Relaxed structures: In2AlGaO6

Biaxial strain was applied to In2AlGaO6 in the (0001) plane. Positive strain is tensile. The atoms and the rest of the lattice relaxed, so that the only stress is the imposed one.

In2AlGaO6 (R3), +0.8% biaxial strain in the (0001) plane, relaxed in PBEsol:
{"group": "R3", "cell": {"a": 5.274, "c": 13.657}, "sites": [["Al", "3a", 0, 0, 0.3988], ["Ga", "3a", 0, 0, 0.6084], ["In", "3a", 0, 0, 0.1095], ["In", "3a", 0, 0, 0.892], ["O", "9b", 0.0047, 0.276, 0.4971], ["O", "9b", 0.0118, 0.6762, 0]]}

In2AlGaO6 (R3), +1.6% biaxial strain in the (0001) plane, relaxed in PBEsol:
{"group": "R3", "cell": {"a": 5.316, "c": 13.565}, "sites": [["Al", "3a", 0, 0, 0.6015], ["Ga", "3a", 0, 0, 0.3912], ["In", "3a", 0, 0, 0.1087], ["In", "3a", 0, 0, 0.8897], ["O", "9b", 0.0018, 0.6569, 0.3334], ["O", "9b", 0.0622, 0.391, 0.1696]]}
